Crystal record: CaLaPbSn5 (Pmmm)

This crystal was modelled from Ca2PbSn5 (Pmmm; itself made from CaSn3 by substitution) by making a 2 + 2 superlattice of Ca and La (001) planes.

VASP relaxed the cell in PBEsol, with PBE PAW potentials (Ca_sv, Sn_d, La, Pb_d), a 450 eV cutoff, Gaussian smearing of 0.1 eV. A copy was also relaxed with the machine-learned potential PET-OMat-S.

Computing times, on virtual CPUs of a shared server
Method | k-points | One run
PBEsol (VASP) | 7×7×2 | 3.8 min on 12 CPUs
r2SCAN (VASP) | 7×7×2 | 27 min on 16 CPUs
PET-OMat-S | n/a | under 1 s on 1 CPU
One run is the wall time to compute the 16-atom cell from scratch, at fixed geometry with those k-points, plus any analysis of its bands, orbitals and charges, which differs between methods.

The density of states is a broadened average over interpolated bands, and can be 20% or more from the value at the Fermi level itself.

The crystal is orthorhombic, Pmmm (No. 47), with a = 4.755 Å, b = 4.763 Å, c = 18.799 Å. Its sites are La 2q (0, 0, 0.3769); Ca 2q (0, 0, 0.1221); Sn 2t (1/2, 1/2, 0.3749), 2t (1/2, 1/2, 0.1215), 2s (1/2, 0, 0.2463), 1g (0, 1/2, 1/2), 1e (0, 1/2, 0), 1d (1/2, 0, 1/2), 1b (1/2, 0, 0); Pb 2r (0, 1/2, 0.2456).

Property | PBEsol | PET-OMat-S
Formation energy (eV/atom) | −0.536 | −0.463
Volume per atom (Å³) | 26.61 | 28.11
Bulk modulus (GPa) | n/a | 46
Density of states within 0.4 eV of E_F (states/eV per atom) | 0.47 | n/a

It has no band gap in PBEsol.

At 0 K, PET-OMat-S finds no imaginary vibration in a supercell of 64 atoms.